Crystal record: Ta2Nb2WGe5 (R-3m)

This crystal was built from Ta2Nb2WC5 (R-3m; itself made from TaC by substitution) by replacing C by Ge.

Quantum ESPRESSO relaxed the cell in PBEsol, with GBRV 1.5 ultrasoft PBEsol pseudopotentials, cutoffs of 50 Ry for the orbitals and 400 Ry for the density, and Gaussian smearing of 0.1 eV. That geometry also served for LAK (VASP). A copy was also relaxed with the machine-learned potential PET-OMat-S.

Computing times, on virtual CPUs of a shared server
Method | k-points | One run
PBEsol (Quantum ESPRESSO) | 9×9×9 | 3.3 min on 16 CPUs
LAK (VASP) | 9×9×9 | not given
PET-OMat-S | n/a | under 1 s on 1 CPU
One run is the wall time to compute the 10-atom cell from scratch, at fixed geometry with those k-points, plus any analysis of its bands, orbitals and charges, which differs between methods.

A machine-learned potential finds that this structure, once disturbed, distorts and gains at least 244 meV per atom. The density of states is a broadened average over interpolated bands, and can be 20% or more from the value at the Fermi level itself.

Formation energy (eV/atom): PBEsol gives 0.128, PET-OMat-S gives 0.171
Volume per atom (Å³): PBEsol gives 17.32, PET-OMat-S gives 18.11
Bulk modulus (GPa): PET-OMat-S gives 144
Density of states at E_F (states/eV per atom): PBEsol gives 0.72, LAK gives 0.64

It has no band gap in PBEsol, and the states at the Fermi level are mainly Nb d, Ta d and W d.

At 0 K, PET-OMat-S finds it unstable, with imaginary vibration in a supercell of 40 atoms (down to 97i cm⁻¹). In PBEsol it is unstable against its elements.

The crystal is trigonal (R-3m). Its primitive cell in POSCAR format:
Ta2Nb2WGe5
1.0
-1.8313 -3.172 0
3.6627 0 0
0 2.1146 14.9079
Ge Nb Ta W
5 2 2 1
Direct
0.6029 0.3015 0.9044
0.8017 0.9009 0.7026
0 0.5 0.5
0.1983 0.0991 0.2974
0.3971 0.6985 0.0956
0.4017 0.2009 0.6026
0.5983 0.7991 0.3974
0.2013 0.6007 0.802
0.7987 0.3993 0.198
0 0 0